VPt2Se4Te2 (C2/m)

The starting structure is that of PtSe2 (P-3m1), with 1/3 of the Se replaced by Te and 1/3 of the Pt replaced by V in one ordered arrangement.

We optimised the atoms and lattice with plane-wave PBE+D3(BJ) in GPAW, keeping the symmetry.

Computing times, on virtual CPUs of a shared server
Method | k-points | One run
PBE+D3(BJ) (GPAW) | 6×6×6 | 2.8 min on 8 CPUs
One run is the wall time to compute the 9-atom cell from scratch, at fixed geometry with those k-points, plus any analysis of its bands, orbitals and charges, which differs between methods.

The density of states is a broadened average over interpolated bands, and can be 20% or more from the value at the Fermi level itself. The spins were started parallel, and another order may lie lower.

The crystal is monoclinic (C2/m). Its primitive cell in POSCAR format:
VPt2Se4Te2
1.0
-5.5934 3.3193 -0.0003
5.5934 3.3193 -0.0003
0 -0.2208 -5.2379
V Se Te Pt
1 4 2 2
Direct
0 0 0
0.6575 0.9806 0.7474
0.0194 0.3425 0.2526
0.9806 0.6575 0.7474
0.3425 0.0194 0.2526
0.3218 0.3218 0.7154
0.6782 0.6782 0.2846
0.6702 0.3298 0
0.3298 0.6702 0

Method | Formation energy (eV/atom) | Spin moment per atom (μB) | Volume per atom (Å³) | Density of states at E_F (states/eV per atom)
PBE+D3(BJ) | −0.348 | 0.18 | 21.61 | 0.55

It has no band gap in PBE+D3(BJ).